Ti3Si5C8 (P3m1)

The starting structure is that of SiC (P6_3mc), with 3/8 of the Si replaced by Ti in one ordered arrangement.

How was it computed?
Our DFT code relaxed the cell in r2SCAN, with our DFT code's soft PAW datasets, plane waves to 500 eV, Gaussian smearing of 0.02 eV. That geometry also served for the hybrid HSE06 (our DFT code).

Computing times, on virtual CPUs of a shared AMD EPYC server
Method | k-points | One run
r2SCAN (our DFT code) | 10×10×1 | 36 s on 1 CPU
SCAN (VASP) | 10×10×1 | not given
HSE06 (our DFT code) | 5×5×1 | 42 s on 1 CPU
HISS (our DFT code) | 5×5×1 | 54 s on 1 CPU
One run is the wall time to compute the 16-atom cell from scratch, at fixed geometry with those k-points, plus any analysis of its bands, orbitals and charges, which differs between methods.

The formation energy's elemental references include diamond-cubic C. For the thermal conductivity, force constants were fitted to randomly displaced supercells, with k-meshes of their own, for the phonons' Boltzmann equation with three-phonon, four-phonon and isotope scattering. The crystal is perfect, ordered and at its 0 K volume, and conduction and scattering by electrons are left out. With r2SCAN or PBEsol, half of about 90 measured crystals came within a fifth and nine in ten within a factor of 2, not counting the softest and most anharmonic, for which no value is given. A learned potential lacks long-range dipole forces, and is typically 10 to 25% from DFT.

Where are the atoms?
Trigonal, P3m1 (No. 156), with a = 3.169 Å, c = 20.898 Å
C 1b (1/3, 2/3, 0.3426), 1c (2/3, 1/3, 0.2261), 1c (2/3, 1/3, 0.8343), 1a (0, 0, 0.5967), 1b (1/3, 2/3, 0.9698), 1a (0, 0, 0.0885), 1b (1/3, 2/3, 0.7163), 1c (2/3, 1/3, 0.4777)
Si 1b (1/3, 2/3, 0.6250), 1a (0, 0, 0.9975), 1c (2/3, 1/3, 0.7452), 1b (1/3, 2/3, 0.2534), 1a (0, 0, 0.5049)
Ti 1b (1/3, 2/3, 0.8700), 1c (2/3, 1/3, 0.3778), 1c (2/3, 1/3, 0.1261)

What is known of its stability?
At 0 K, r2SCAN finds no imaginary vibration at the zone centre.

What does the calculation predict?
Band gap (eV): r2SCAN gives 0.93, HSE06 gives 1.39
Formation energy (eV/atom): r2SCAN gives −0.259
Volume per atom (Å³): r2SCAN gives 11.36
Mean lattice thermal conductivity at 300 K (W/(m K)): r2SCAN gives 97

In r2SCAN the gap is direct; the conduction edge is mainly Ti d. PBEsol in our DFT code disagrees on the formation energy, giving −0.128 eV/atom.